Relaxed structures: GeRhTe3

One point defect at a time was put into a sheet of GeRhTe3: Ge-on-Te antisite; Rh-on-Te antisite; Rh vacancy. The perfect cell has 30 atoms. Its lattice was held, and the atoms relaxed.

A sheet of GeRhTe3, relaxed in r2SCAN:
30
Lattice="10.226 5.904 0 -10.226 5.904 0 0 0 16.2691" pbc="T T F"
Te -1.29 1.702 6.509
Te -4.238 3.936 6.509
Te 2.579 3.936 6.509
Te -8.107 6.17 6.509
Te -1.29 6.17 6.509
Te 5.528 6.17 6.509
Te -4.698 7.606 6.509
Te 2.119 7.606 6.509
Te -0.829 9.84 6.509
Ge -6.817 3.936 6.945
Ge 0 3.936 6.945
Ge 6.817 3.936 6.945
Rh 0 0 8.135
Rh -3.409 1.968 8.135
Rh 3.409 1.968 8.135
Rh -3.409 5.904 8.135
Rh 3.409 5.904 8.135
Rh 0 7.872 8.135
Ge -6.817 3.936 9.324
Ge 0 3.936 9.324
Ge 6.817 3.936 9.324
Te 1.29 1.702 9.76
Te -2.579 3.936 9.76
Te 4.238 3.936 9.76
Te -5.528 6.17 9.76
Te 1.29 6.17 9.76
Te 8.107 6.17 9.76
Te -2.119 7.606 9.76
Te 4.698 7.606 9.76
Te 0.829 9.84 9.76

A sheet of GeRhTe3, relaxed in PBEsol:
30
Lattice="10.1314 5.8494 0 -10.1314 5.8494 0 0 0 16.2691" pbc="T T F"
Te -1.293 1.661 6.523
Te -4.169 3.9 6.523
Te 2.585 3.9 6.523
Te -8.047 6.139 6.523
Te -1.293 6.139 6.523
Te 5.462 6.139 6.523
Te -4.67 7.51 6.523
Te 2.084 7.51 6.523
Te -0.792 9.749 6.523
Ge -6.754 3.9 6.939
Ge 0 3.9 6.939
Ge 6.754 3.9 6.939
Rh 0 0 8.135
Rh -3.377 1.95 8.135
Rh 3.377 1.95 8.135
Rh -3.377 5.849 8.135
Rh 3.377 5.849 8.135
Rh 0 7.799 8.135
Ge -6.754 3.9 9.33
Ge 0 3.9 9.33
Ge 6.754 3.9 9.33
Te 1.293 1.661 9.746
Te -2.585 3.9 9.746
Te 4.169 3.9 9.746
Te -5.462 6.139 9.746
Te 1.293 6.139 9.746
Te 8.047 6.139 9.746
Te -2.084 7.51 9.746
Te 4.67 7.51 9.746
Te 0.792 9.749 9.746

A neutral Ge-on-Te antisite in a sheet of GeRhTe3, 30-atom cell, relaxed in r2SCAN:
30
Lattice="10.226 5.904 0 -10.226 5.904 0 0 0 16.2691" pbc="T T F"
Te -1.281 1.717 6.493
Te 2.594 3.922 6.521
Te -4.24 3.962 6.505
Te -8.084 6.181 6.505
Te -1.309 6.175 6.521
Te 5.529 6.201 6.507
Te 2.12 7.607 6.502
Ge -3.455 9.76 6.519
Te -0.803 9.856 6.507
Ge -6.815 3.94 6.922
Ge 0.001 3.938 6.982
Ge -4.66 7.672 7.239
Rh 0.002 0.009 8.119
Rh -3.402 1.975 8.119
Rh 3.413 5.902 8.127
Rh -0.004 7.875 8.127
Rh 3.411 1.978 8.157
Rh -3.402 5.911 8.157
Ge -3.415 9.829 8.997
Ge 3.396 9.818 9.301
Ge -0.003 3.93 9.365
Te 4.284 3.949 9.733
Te 8.079 6.121 9.656
Te 4.706 7.604 9.748
Te -2.131 7.652 9.733
Te 0.823 9.845 9.748
Te 1.231 1.704 9.827
Te -2.549 3.886 9.827
Te -5.552 6.127 9.819
Te 1.291 6.172 9.755

A neutral Ge-on-Te antisite in a sheet of GeRhTe3, 30-atom cell, relaxed in PBEsol:
30
Lattice="10.1314 5.8494 0 -10.1314 5.8494 0 0 0 16.2691" pbc="T T F"
Ge -3.422 9.671 6.405
Te -1.283 1.678 6.514
Te -4.167 3.92 6.526
Te 2.591 3.886 6.542
Te -1.307 6.137 6.542
Te -8.03 6.15 6.526
Te 5.46 6.172 6.531
Te 2.083 7.507 6.52
Te -0.762 9.765 6.531
Ge -6.753 3.903 6.905
Ge 0.001 3.901 7.002
Ge -4.609 7.615 7.259
Rh 0.003 0.011 8.126
Rh -3.37 1.958 8.126
Rh 3.38 5.846 8.135
Rh -0.005 7.8 8.135
Rh 3.368 1.961 8.167
Rh -3.363 5.847 8.167
Ge -3.386 9.733 8.925
Ge 3.362 9.723 9.296
Ge -0.003 3.894 9.396
Te 8.008 6.071 9.643
Te 4.228 3.913 9.722
Te 1.296 6.144 9.748
Te 4.677 7.508 9.742
Te -2.102 7.568 9.722
Te 0.787 9.755 9.742
Te 1.238 1.655 9.818
Te -2.563 3.849 9.818
Te -5.49 6.09 9.807

A neutral Rh-on-Te antisite in a sheet of GeRhTe3, 30-atom cell, relaxed in r2SCAN:
30
Lattice="10.226 5.904 0 -10.226 5.904 0 0 0 16.2691" pbc="T T F"
Te -1.286 1.709 6.471
Te 2.636 3.92 6.529
Te -4.247 4.024 6.492
Te 5.549 6.122 6.499
Te -8.026 6.206 6.492
Te -1.332 6.211 6.529
Te 2.123 7.613 6.497
Te -0.881 9.834 6.499
Rh -4.728 7.555 6.805
Ge -3.547 9.6 6.83
Ge -6.814 3.943 6.923
Ge 0.004 3.944 6.916
Rh 0 0.019 8.102
Rh -3.392 1.977 8.102
Rh 3.42 5.913 8.126
Rh 0.002 7.886 8.126
Rh 3.423 1.99 8.212
Rh -3.396 5.927 8.212
Ge -3.424 9.813 9.218
Ge 0.005 3.945 9.304
Ge -6.805 3.957 9.299
Te 8.109 6.174 9.697
Te 4.715 7.622 9.737
Te 0.834 9.862 9.737
Te 1.251 1.693 9.782
Te -2.568 3.898 9.782
Te 4.236 3.968 9.787
Te -5.514 6.194 9.79
Te 1.293 6.176 9.753
Te -2.091 7.62 9.787

A neutral Rh-on-Te antisite in a sheet of GeRhTe3, 30-atom cell, relaxed in PBEsol:
30
Lattice="10.1314 5.8494 0 -10.1314 5.8494 0 0 0 16.2691" pbc="T T F"
Te -1.29 1.666 6.479
Te 2.65 3.877 6.544
Te -4.172 3.993 6.515
Te 5.482 6.091 6.508
Te -7.965 6.182 6.515
Te -1.345 6.183 6.544
Te 2.089 7.517 6.511
Te -0.843 9.743 6.508
Rh -4.7 7.458 6.81
Ge -3.525 9.493 6.801
Ge -6.749 3.909 6.917
Ge 0.006 3.909 6.902
Rh 0.001 0.016 8.096
Rh -3.364 1.959 8.096
Rh 3.389 5.858 8.127
Rh 0.001 7.814 8.127
Rh 3.394 1.972 8.226
Rh -3.366 5.875 8.226
Ge -3.39 9.727 9.2
Ge -6.743 3.919 9.304
Ge 0.003 3.905 9.302
Te 1.296 6.144 9.738
Te 8.051 6.146 9.692
Te 4.689 7.524 9.724
Te 0.794 9.773 9.724
Te 1.253 1.644 9.768
Te -2.58 3.857 9.768
Te 4.172 3.94 9.782
Te -5.451 6.157 9.799
Te -2.051 7.533 9.782

A neutral Rh vacancy in a sheet of GeRhTe3, 30-atom cell, relaxed in r2SCAN:
29
Lattice="10.226 5.904 0 -10.226 5.904 0 0 0 16.2691" pbc="T T F"
Te -1.363 1.838 6.323
Te -7.952 6.166 6.323
Te -0.91 9.708 6.323
Te -4.166 3.903 6.513
Te 2.557 3.924 6.508
Te -1.297 6.248 6.513
Te 5.549 6.156 6.508
Te -4.763 7.56 6.513
Te 2.12 7.632 6.508
Ge -6.791 3.95 6.938
Ge -0.026 3.952 6.938
Ge -3.41 9.81 6.938
Rh -3.324 1.919 8.135
Rh 3.324 1.919 8.135
Rh -3.409 5.904 8.135
Rh 3.409 5.904 8.134
Rh 0 7.969 8.135
Ge 0.026 3.952 9.331
Ge 6.791 3.95 9.331
Ge 3.41 9.81 9.331
Te -2.557 3.924 9.761
Te 4.166 3.903 9.756
Te -5.549 6.156 9.761
Te 1.297 6.248 9.756
Te -2.12 7.632 9.761
Te 4.763 7.56 9.756
Te 1.363 1.838 9.946
Te 7.952 6.166 9.946
Te 0.91 9.708 9.946

A neutral Rh vacancy in a sheet of GeRhTe3, 30-atom cell, relaxed in PBEsol:
29
Lattice="10.1314 5.8494 0 -10.1314 5.8494 0 0 0 16.2691" pbc="T T F"
Te -1.313 1.749 6.373
Te -7.96 6.112 6.373
Te -0.859 9.687 6.373
Te -4.073 3.856 6.527
Te 2.56 3.885 6.523
Te 5.487 6.124 6.523
Te -1.303 6.244 6.527
Te -4.756 7.449 6.527
Te 2.084 7.539 6.523
Ge -6.711 3.911 6.93
Ge -0.031 3.931 6.93
Ge -3.389 9.706 6.93
Rh -3.268 1.887 8.135
Rh 3.268 1.887 8.135
Rh -3.377 5.849 8.135
Rh 3.377 5.849 8.134
Rh 0 7.925 8.135
Ge 0.031 3.931 9.34
Ge 6.711 3.911 9.34
Ge 3.389 9.706 9.34
Te -2.56 3.885 9.746
Te 4.073 3.856 9.742
Te -5.487 6.124 9.746
Te 1.303 6.244 9.742
Te 4.756 7.449 9.742
Te -2.084 7.539 9.746
Te 1.313 1.749 9.896
Te 7.96 6.112 9.896
Te 0.859 9.687 9.896
